Crystal record: Cr2CdC (R3m)

Cr2CdC was built from Cr2AlC (R3m) by replacing Al by Cd.

Method
The geometry is from r2SCAN (our DFT code, 500 eV cutoff) under symmetry constraints. Values from PBEsol (our DFT code), the machine-learned potential MACE-MPA-0 and rMS-RPBEl (VASP) follow a separate relaxation.

Computing times, on virtual CPUs of a shared AMD EPYC server
Method | k-points | One run
r2SCAN (our DFT code) | 14×14×14 | 3.4 min on 1 CPU
PBEsol (our DFT code) | 14×14×14 | 1.7 min on 1 CPU
r2SCAN+rVV10 (our DFT code) | 14×14×14 | 1.9 min on 1 CPU
rMS-RPBEl (VASP) | 14×14×14 | not given
HISS (our DFT code) | 11×11×11 | 54 s on 12 CPUs
RPA@PBEsol (VASP) | n/a | not given
MACE-MPA-0 | n/a | under 1 s on 1 CPU
One run is the wall time to compute the 4-atom cell from scratch, at fixed geometry with those k-points, plus any analysis of its bands, orbitals and charges, which differs between methods. The RPA's time for a cell covers about twenty starts of its program, on the primitive cell and several k-meshes, which count as one run.

r2SCAN tends to overstate a metal's moments. The formation energy's elemental references include diamond-cubic C. rMS-RPBEl is a regularised meta-GGA “made simple”, meant for molecules on metals. The density of states is a broadened average over interpolated bands, and can be 20% or more from the value at the Fermi level itself. The spins were started parallel, and another order may lie lower.

Structure
The crystal is trigonal, R3m (No. 160, hexagonal axes), with a = 2.962 Å, c = 20.348 Å. Its sites are C 3a (0, 0, 0.3893); Cd 3a (0, 0, 0.5567); Cr 3a (0, 0, 0.0073), 3a (0, 0, 0.7729).

Properties
Property | Method and value
Formation energy (eV/atom) | r2SCAN gives 0.118, PBEsol gives 0.002, MACE-MPA-0 gives 0.046
Spin moment per atom (μB) | r2SCAN gives 0.86, PBEsol gives 0.18, rMS-RPBEl gives 0.61
Volume per atom (Å³) | r2SCAN gives 12.88, PBEsol gives 11.96, MACE-MPA-0 gives 12.62
Bulk modulus (GPa) | r2SCAN gives 122, PBEsol gives 170, MACE-MPA-0 gives 165
Density of states at E_F (states/eV per atom) | r2SCAN gives 0.52, PBEsol gives 0.89, rMS-RPBEl gives 0.72
Shear modulus (GPa) | r2SCAN gives 64, PBEsol gives 105, MACE-MPA-0 gives 78

It has no band gap in r2SCAN, and the states at the Fermi level are mainly Cr d.

Stability
At 0 K, PBEsol finds no imaginary vibration at the zone centre. In r2SCAN it is unstable against its elements. The RPA's numerical error is about 5 meV per atom in a crystal with a clear gap and 15 in one without (40 in a magnetic metal), or at times three times that, so it doesn't resolve smaller differences. Its formation energies count from magnetic elements whose own energies can be 0.1 to 0.2 eV per atom off. In RPA@PBEsol (VASP), at the r2SCAN geometry and so with some strain energy, this crystal's formation energy from the elements is 0.023 eV/atom.